Relaxed structures: Ni3Fe

Biaxial strain was applied to Ni3Fe in the (0001) plane. Positive strain is tensile. Indices refer to the conventional cell of the ordered crystal (R-3m). On the cubic axes of the simpler crystal in which Fe and Ni aren't told apart, (0001) is of the type {111}. The atoms and the rest of the lattice relaxed, so that the only stress is the imposed one.

Ni3Fe (R-3m), -2% biaxial strain in the (0001) plane, spin-polarized, relaxed in PBEsol (VASP):
{"group": "R-3m", "cell": {"a": 2.412, "c": 24.431}, "sites": [["Fe", "3a", 0, 0, 0], ["Ni", "3b", 0, 0, 0.5], ["Ni", "6c", 0, 0, 0.2501]]}

Ni3Fe (R-3m), -1% biaxial strain in the (0001) plane, spin-polarized, relaxed in PBEsol (VASP):
{"group": "R-3m", "cell": {"a": 2.436, "c": 24.308}, "sites": [["Fe", "3a", 0, 0, 0], ["Ni", "3b", 0, 0, 0.5], ["Ni", "6c", 0, 0, 0.2501]]}

Ni3Fe (R-3m), +1% biaxial strain in the (0001) plane, spin-polarized, relaxed in PBEsol (VASP):
{"group": "R-3m", "cell": {"a": 2.485, "c": 24.05}, "sites": [["Fe", "3a", 0, 0, 0], ["Ni", "3b", 0, 0, 0.5], ["Ni", "6c", 0, 0, 0.2501]]}

Ni3Fe (R-3m), +2% biaxial strain in the (0001) plane, spin-polarized, relaxed in PBEsol (VASP):
{"group": "R-3m", "cell": {"a": 2.51, "c": 23.915}, "sites": [["Fe", "3a", 0, 0, 0], ["Ni", "3b", 0, 0, 0.5], ["Ni", "6c", 0, 0, 0.2501]]}

Ni3Fe (R-3m), +2% biaxial strain in the (0001) plane, other dimensions held, spin-polarized, relaxed in PBEsol (VASP):
{"group": "R-3m", "cell": {"a": 2.51, "c": 24.181}, "sites": [["Fe", "3a", 0, 0, 0], ["Ni", "3b", 0, 0, 0.5], ["Ni", "6c", 0, 0, 0.2501]]}
